Li2CdSiSe4 (I-42m)

Li2CdSiSe4 was derived from Cu2CdSiSe4 (I-42m) by replacing Cu by Li.

Method
Our DFT code relaxed the cell in r2SCAN, with our DFT code's soft PAW datasets, plane waves to 500 eV, Gaussian smearing of 0.02 eV. That geometry also served for the hybrid HSE06 (our DFT code). A copy was also relaxed with PBEsol (our DFT code) and the machine-learned potential SevenNet-0.

Computing times, on virtual CPUs of a shared AMD EPYC server
Method | k-points | One run
r2SCAN (our DFT code) | 6×6×6 | 72 s on 1 CPU
r2SCAN (GPAW) | 6×6×6 | not given
PBEsol (our DFT code) | 6×6×6 | 41 s on 1 CPU
rSCAN (GPAW) | 6×6×6 | not given
TASK (GPAW) | 6×6×6 | not given
M05 (VASP) | 3×3×3 | not given
HSE06 (our DFT code) | 3×3×3 | 61 s on 1 CPU
SevenNet-0 | n/a | under 1 s on 1 CPU
One run is the wall time to compute the 8-atom cell from scratch, at fixed geometry with those k-points, plus any analysis of its bands, orbitals and charges, which differs between methods. Semilocal runs correct the energies, forces and stresses of HSE06 (our DFT code) for a coarse k-mesh, and a single run's time leaves them out.

The HSE06 k-mesh is coarse, which can put its gap about 0.1 eV off.

Structure
Tetragonal, I-42m (No. 121), with a = 5.752 Å, c = 11.547 Å
Si 2b (0, 0, 1/2)
Li 4d (0, 1/2, 1/4)
Se 8i (0.280, 0.280, 0.1225)
Cd 2a (0, 0, 0)

Li has 4 Se at 2.52 Å; Cd has 4 Se at 2.68 Å; Si has 4 Se at 2.28 Å.

Properties
Property | r2SCAN | HSE06 | PBEsol | SevenNet-0
Band gap (eV) | 2.28 | 2.83 | 1.78 | n/a
Formation energy (eV/atom) | −0.965 | n/a | −0.801 | −0.829
Volume per atom (Å³) | 23.88 | n/a | 23.39 | 24.78
Mean static permittivity | n/a | n/a | 8.7 | n/a
Bulk modulus (GPa) | n/a | n/a | 38 | 30
Harmonic-mean electron mass (m_e) | 0.210 | 0.207 | 0.186 | n/a
Harmonic-mean hole mass (m_e) | 1.27 | 1.22 | 1.21 | n/a
Mean electronic permittivity | n/a | n/a | 5.87 | n/a

In r2SCAN the gap is indirect; the valence edge is mainly Se p. In GPAW, r2SCAN gives a harmonic-mean hole mass of 1.38 m_e. M05 typically makes a semiconductor's gap 0.8 eV too wide. The hybrid M05 in the program VASP disagrees on the band gap, giving 3.88 eV.

Stability
At 0 K, PBEsol finds no imaginary vibration at the zone centre.